Computed properties of TaNbVSi6 (P2)

This crystal was modelled from TaNbMoSi6 (P2; itself made from TaSi2 by substitution) by replacing Mo by V.

How was it computed?
The DFT code relaxed the cell in PBE, with the DFT code's soft PAW datasets, plane waves to 420 eV, Gaussian smearing of 0.1 eV. A copy was also relaxed with the machine-learned potential PET-OMat-S.

Computing times, on virtual CPUs of a shared Intel Xeon (Granite Rapids) server
Method | k-points | One run
PBE | 8×5×7 | 1.7 min on 1 CPU
r2SCAN | 8×5×7 | 3.1 min on 2 CPUs
PET-OMat-S | n/a | under 1 s on 1 CPU
One run is the wall time to compute the 9-atom cell from scratch, at fixed geometry with those k-points, plus any analysis of its bands, orbitals and charges, which differs between methods.

The density of states is a broadened average over interpolated bands, and can be 20% or more from the value at the Fermi level itself.

Where are the atoms?
The crystal is monoclinic (P2). Its primitive cell in fractional coordinates:
a, b, c = 4.714, 6.525, 4.756 Å; α, β, γ = 90°, 119.68°, 90°
Si 0.8425 0.9996 0.683
Si 0.1658 0.3272 0.8444
Si 0.6782 0.6733 0.845
Si 0.1575 0.9996 0.317
Si 0.8342 0.3272 0.1556
Si 0.3218 0.6733 0.155
Nb 0 0.6643 0.5
V 0.5 0.001 0
Ta 0.5 0.3346 0.5

What does the calculation predict?
Property | Method and value
Formation energy (eV/atom) | PBE gives −0.490, PET-OMat-S gives −0.479
Volume per atom (Å³) | PBE gives 14.12, PET-OMat-S gives 14.15
Bulk modulus (GPa) | PET-OMat-S gives 176
Density of states at E_F (states/eV per atom) | PBE gives 0.43

It has no band gap in PBE, and the states at the Fermi level are mainly V d, Nb d and Ta d.

What is known of its stability?
At 0 K, PET-OMat-S finds no imaginary vibration in a supercell of 72 atoms.